Relaxed structures: Ba2RuAlO6

One point defect at a time was put into Ba2RuAlO6: O vacancy (site 2 of 2); Al vacancy (site 2 of 2); Ru-on-Al antisite (site 2 of 2). The perfect cell has 40 atoms. Its lattice was held, and the atoms relaxed.

Ba2RuAlO6 (R-3m), spin-polarized, not the ground state, relaxed in r2SCAN:
{"group": "R-3m", "cell": {"a": 5.691, "c": 27.966}, "sites": [["Al", "3a", 0, 0, 0], ["Al", "3b", 0, 0, 0.5], ["Ba", "6c", 0, 0, 0.1282], ["Ba", "6c", 0, 0, 0.2862], ["O", "18h", 0.0063, 0.5032, 0.7059], ["O", "18h", 0.0358, 0.5179, 0.1231], ["Ru", "6c", 0, 0, 0.4088]]}

Ba2RuAlO6 (R-3m), spin-polarized, not the ground state, relaxed in PBEsol:
{"group": "R-3m", "cell": {"a": 5.648, "c": 27.852}, "sites": [["Al", "3a", 0, 0, 0], ["Al", "3b", 0, 0, 0.5], ["Ba", "6c", 0, 0, 0.1281], ["Ba", "6c", 0, 0, 0.2862], ["O", "18h", 0.0063, 0.5032, 0.7059], ["O", "18h", 0.0321, 0.516, 0.123], ["Ru", "6c", 0, 0, 0.409]]}

Ba2RuAlO6 (R-3m), spin-polarized, not the ground state, relaxed in r2SCAN+D3(BJ):
{"group": "R-3m", "cell": {"a": 5.67, "c": 27.883}, "sites": [["Al", "3a", 0, 0, 0], ["Al", "3b", 0, 0, 0.5], ["Ba", "6c", 0, 0, 0.1284], ["Ba", "6c", 0, 0, 0.2861], ["O", "18h", 0.0066, 0.5033, 0.7058], ["O", "18h", 0.0347, 0.5174, 0.1232], ["Ru", "6c", 0, 0, 0.4088]]}

A neutral O vacancy (site 2 of 2) in Ba2RuAlO6 (R-3m), 40-atom cell, spin-polarized, not the ground state, relaxed in r2SCAN:
39
Lattice="5.691 0 0 -2.8455 -4.9286 0 -2.8455 1.6429 -18.6443" pbc="T T T"
Al -0.051 -3.256 -18.627
O -1.505 0.869 -17.553
O -0.051 -1.649 -17.545
O 1.402 0.869 -17.545
Ba -2.9 -1.612 -17.334
Ru -0.055 0.032 -16.522
O -2.906 -3.423 -15.194
O -1.334 -0.701 -15.194
O 1.217 -0.702 -15.194
Ba -0.054 -3.254 -15.099
Al -0.058 0.033 -13.976
Ba -2.879 -1.623 -13.017
O -0.052 -1.448 -12.78
O 1.228 0.769 -12.78
O -1.325 0.765 -12.743
Ru -0.007 0.004 -11.445
Ba 0.04 -3.309 -10.779
O 1.489 -0.86 -10.473
O -2.685 -3.275 -10.281
O -1.352 -0.966 -10.281
Al 2.766 -1.597 -9.518
O 1.626 -2.479 -8.235
O 2.96 -0.169 -8.235
Ba 0.137 -0.079 -7.989
Ru 0.296 -3.457 -7.206
O -1.177 -4.069 -5.956
O 0.09 -1.875 -5.956
O 1.349 -4.064 -5.739
Ba 2.845 -1.642 -5.575
Al -0.036 -3.265 -4.672
O -1.311 -2.529 -3.493
Ba -0.019 0.011 -3.49
O 1.234 -2.522 -3.433
O 2.801 0.193 -3.433
Ru -0.043 -3.261 -2.115
Ba 2.799 -1.616 -1.277
O -1.513 -4.089 -1.105
O 1.395 -4.091 -1.09
O -0.061 -1.574 -1.105

A neutral O vacancy (site 2 of 2) in Ba2RuAlO6 (R-3m), 40-atom cell, spin-polarized, not the ground state, relaxed in PBEsol:
39
Lattice="5.6477 0 0 -2.8239 -4.8911 0 -2.8239 1.6304 -18.5681" pbc="T T T"
Al -0.052 -3.231 -18.562
O -0.054 -1.637 -17.468
O -1.495 0.863 -17.477
O 1.39 0.865 -17.468
Ba -2.877 -1.6 -17.279
Ru -0.052 0.03 -16.451
O -2.879 -3.383 -15.123
Ba -0.049 -3.233 -15.068
O -1.334 -0.706 -15.123
O 1.232 -0.711 -15.135
Al -0.044 0.025 -13.921
Ba -2.85 -1.616 -12.992
O -0.038 -1.456 -12.716
O -1.307 0.754 -12.662
O 1.242 0.761 -12.716
Ru 0.007 -0.004 -11.383
Ba 0.035 -3.281 -10.734
O 1.484 -0.857 -10.446
O -2.67 -3.264 -10.238
O -1.332 -0.947 -10.238
Al 2.751 -1.588 -9.452
O 1.621 -2.466 -8.204
O 2.946 -0.171 -8.204
Ba 0.124 -0.072 -7.917
Ru 0.262 -3.412 -7.189
O -1.193 -4.033 -5.943
O 0.073 -1.841 -5.943
O 1.341 -4.035 -5.738
Ba 2.813 -1.624 -5.544
Al -0.038 -3.239 -4.658
O -1.321 -2.498 -3.479
Ba -0.03 0.017 -3.459
O 1.237 -2.491 -3.421
O 2.776 0.174 -3.421
Ru -0.047 -3.234 -2.119
Ba 2.773 -1.601 -1.273
O -1.506 -4.056 -1.101
O 1.384 -4.06 -1.086
O -0.064 -1.559 -1.101

A neutral O vacancy (site 2 of 2) in Ba2RuAlO6 (R-3m), 40-atom cell, spin-polarized, not the ground state, relaxed in r2SCAN+D3(BJ):
39
Lattice="5.6703 0 0 -2.8352 -4.9107 0 -2.8352 1.6369 -18.5889" pbc="T T T"
Al -0.05 -3.245 -18.575
O -0.05 -1.644 -17.493
O -1.499 0.866 -17.5
O 1.399 0.866 -17.493
Ba -2.888 -1.607 -17.283
Ru -0.053 0.031 -16.473
O -2.893 -3.407 -15.146
O -1.331 -0.702 -15.146
O 1.219 -0.704 -15.147
Ba -0.052 -3.244 -15.05
Al -0.054 0.031 -13.934
Ba -2.865 -1.619 -12.978
O -0.048 -1.449 -12.742
O -1.32 0.762 -12.703
O 1.231 0.767 -12.742
Ru -0.002 0.001 -11.408
Ba 0.044 -3.299 -10.738
O 1.49 -0.86 -10.447
O -2.67 -3.267 -10.247
O -1.341 -0.965 -10.247
Al 2.758 -1.592 -9.481
O 1.622 -2.467 -8.21
O 2.948 -0.171 -8.21
Ba 0.127 -0.074 -7.961
Ru 0.277 -3.434 -7.189
O -1.19 -4.05 -5.936
O 0.077 -1.856 -5.936
O 1.338 -4.046 -5.729
Ba 2.832 -1.635 -5.567
Al -0.04 -3.251 -4.66
O -1.312 -2.516 -3.481
Ba -0.021 0.012 -3.491
O 1.232 -2.51 -3.426
O 2.79 0.188 -3.426
Ru -0.043 -3.249 -2.11
Ba 2.789 -1.61 -1.278
O -1.506 -4.076 -1.1
O 1.393 -4.078 -1.088
O -0.059 -1.568 -1.1

A neutral Al vacancy (site 2 of 2) in Ba2RuAlO6 (R-3m), 40-atom cell, spin-polarized, not the ground state, relaxed in r2SCAN:
{"group": "R-3m", "cell": {"a": 5.691, "c": 55.933}, "sites": [["Al", "3b", 0, 0, 0.5], ["Al", "6c", 0, 0, 0.2517], ["Ba", "6c", 0, 0, 0.1052], ["Ba", "6c", 0, 0, 0.1863], ["Ba", "6c", 0, 0, 0.315], ["Ba", "6c", 0, 0, 0.3943], ["O", "18h", 0.0035, 0.5017, 0.396], ["O", "18h", 0.0055, 0.5027, 0.8975], ["O", "18h", 0.0214, 0.5107, 0.6902], ["O", "18h", 0.0366, 0.5183, 0.1887], ["Ru", "6c", 0, 0, 0.0412], ["Ru", "6c", 0, 0, 0.4542]]}

A neutral Al vacancy (site 2 of 2) in Ba2RuAlO6 (R-3m), 40-atom cell, spin-polarized, not the ground state, relaxed in PBEsol:
{"group": "R-3m", "cell": {"a": 5.648, "c": 55.704}, "sites": [["Al", "3b", 0, 0, 0.5], ["Al", "6c", 0, 0, 0.2519], ["Ba", "6c", 0, 0, 0.1051], ["Ba", "6c", 0, 0, 0.1865], ["Ba", "6c", 0, 0, 0.3154], ["Ba", "6c", 0, 0, 0.394], ["O", "18h", 0.0022, 0.5011, 0.3957], ["O", "18h", 0.0056, 0.5028, 0.8978], ["O", "18h", 0.02, 0.51, 0.6897], ["O", "18h", 0.0332, 0.5166, 0.1888], ["Ru", "6c", 0, 0, 0.0411], ["Ru", "6c", 0, 0, 0.4541]]}

A neutral Al vacancy (site 2 of 2) in Ba2RuAlO6 (R-3m), 40-atom cell, spin-polarized, not the ground state, relaxed in r2SCAN+D3(BJ):
{"group": "R-3m", "cell": {"a": 5.67, "c": 55.767}, "sites": [["Al", "3b", 0, 0, 0.5], ["Al", "6c", 0, 0, 0.2518], ["Ba", "6c", 0, 0, 0.1052], ["Ba", "6c", 0, 0, 0.1863], ["Ba", "6c", 0, 0, 0.3151], ["Ba", "6c", 0, 0, 0.3942], ["O", "18h", 0.0034, 0.5017, 0.3959], ["O", "18h", 0.0059, 0.5029, 0.8976], ["O", "18h", 0.0205, 0.5103, 0.69], ["O", "18h", 0.0355, 0.5178, 0.1887], ["Ru", "6c", 0, 0, 0.0411], ["Ru", "6c", 0, 0, 0.4541]]}

A neutral Ru-on-Al antisite (site 2 of 2) in Ba2RuAlO6 (R-3m), 40-atom cell, spin-polarized, not the ground state, relaxed in r2SCAN:
{"group": "R-3m", "cell": {"a": 5.691, "c": 55.933}, "sites": [["Al", "3b", 0, 0, 0.5], ["Al", "6c", 0, 0, 0.2495], ["Ba", "6c", 0, 0, 0.1072], ["Ba", "6c", 0, 0, 0.1857], ["Ba", "6c", 0, 0, 0.3123], ["Ba", "6c", 0, 0, 0.3949], ["O", "18h", 0.0062, 0.5031, 0.3977], ["O", "18h", 0.0067, 0.5033, 0.8967], ["O", "18h", 0.022, 0.511, 0.6897], ["O", "18h", 0.0353, 0.5176, 0.1883], ["Ru", "3a", 0, 0, 0], ["Ru", "6c", 0, 0, 0.0457], ["Ru", "6c", 0, 0, 0.4547]]}

A neutral Ru-on-Al antisite (site 2 of 2) in Ba2RuAlO6 (R-3m), 40-atom cell, spin-polarized, not the ground state, relaxed in PBEsol (doubtful):
{"group": "R-3m", "cell": {"a": 5.648, "c": 55.704}, "sites": [["Al", "3a", 0, 0, 0], ["Al", "6c", 0, 0, 0.2502], ["Ba", "6c", 0, 0, 0.105], ["Ba", "6c", 0, 0, 0.1881], ["Ba", "6c", 0, 0, 0.3144], ["Ba", "6c", 0, 0, 0.3928], ["O", "18h", 0.0065, 0.5033, 0.397], ["O", "18h", 0.0078, 0.5039, 0.8974], ["O", "18h", 0.02, 0.51, 0.1891], ["O", "18h", 0.0319, 0.5159, 0.6884], ["Ru", "3b", 0, 0, 0.5], ["Ru", "6c", 0, 0, 0.0454], ["Ru", "6c", 0, 0, 0.4546]]}

A neutral Ru-on-Al antisite (site 2 of 2) in Ba2RuAlO6 (R-3m), 40-atom cell, spin-polarized, not the ground state, relaxed in r2SCAN+D3(BJ):
{"group": "R-3m", "cell": {"a": 5.67, "c": 55.767}, "sites": [["Al", "3b", 0, 0, 0.5], ["Al", "6c", 0, 0, 0.2495], ["Ba", "6c", 0, 0, 0.1072], ["Ba", "6c", 0, 0, 0.1856], ["Ba", "6c", 0, 0, 0.3124], ["Ba", "6c", 0, 0, 0.3949], ["O", "18h", 0.0063, 0.5032, 0.3977], ["O", "18h", 0.007, 0.5035, 0.8967], ["O", "18h", 0.0208, 0.5104, 0.6896], ["O", "18h", 0.0342, 0.5171, 0.1882], ["Ru", "3a", 0, 0, 0], ["Ru", "6c", 0, 0, 0.0457], ["Ru", "6c", 0, 0, 0.4547]]}
